Crystal record: V4Cd5O12 (C2/c)

V4Cd5O12 was built from V4Mn5O12 (C2/c) by replacing Mn by Cd.

How was it computed?
Structure relaxed by r2SCAN in our DFT code. Also run on that structure: the hybrid HSE06 (our DFT code). Relaxed separately: PBEsol (Quantum ESPRESSO).

Computing times, on virtual CPUs of a shared AMD EPYC server
Method | k-points | One run
r2SCAN (our DFT code) | 5×5×3 | 2.5 min on 8 CPUs
r2SCAN (VASP) | 5×5×3 | not given
PBEsol (Quantum ESPRESSO) | 5×5×3 | not given
mBEEF (VASP) | 5×5×3 | not given
r2SCAN+rVV10 (our DFT code) | 5×5×3 | 69 s on 16 CPUs
HSE06 (our DFT code) | 5×5×3 | 6 min on 16 CPUs
HSE06 (VASP) | 3×3×2 | not given
One run is the wall time to compute the 42-atom cell from scratch, at fixed geometry with those k-points, plus any analysis of its bands, orbitals and charges, which differs between methods.

Bulk V4Cd5O12 was computed with parallel spins. At its relaxed geometry under PBEsol, one antiparallel start ends about 50 meV per magnetic atom higher, and no other order was tried. That test may not hold for r2SCAN, which finds much larger moments.

What does the calculation predict?
Property | r2SCAN | HSE06 | PBEsol
Band gap (eV) | 0.14 | 1.55 | 0.00
Formation energy (eV/atom) | −1.954 | n/a | −1.712
Spin moment per atom (μB) | 0.29 | 0.29 | 0.28
Volume per atom (Å³) | 12.39 | n/a | 12.21

The r2SCAN gap is so narrow that the bands may be crossed or inverted. PBEsol+DMFT in the program w2dynamics has no result, as its self-consistent loop didn't settle.

What is known of its stability?
At 0 K, the machine-learned potential MACE-MPA-0 finds no imaginary vibration at the zone centre.

Where are the atoms?
The crystal is monoclinic, C2/c (No. 15), with a = 8.977 Å, b = 8.913 Å, c = 13.607 Å, β = 107.0°. Its sites are O 8f (0.295, 0.260, 0.1527), 8f (0.018, 0.269, 0.0066), 8f (0.135, 0.270, 0.3142), 8f (0.072, 0.481, 0.1508), 8f (0.282, 0.028, 0.0022), 8f (0.071, 0.054, 0.1602); V 4b (0, 1/2, 0), 8f (0.076, 0.263, 0.1619), 4c (1/4, 1/4, 0); Cd 8f (0.164, 0.119, 0.5805), 4e (0, 0.640, 1/4), 8f (0.172, 0.014, 0.3315).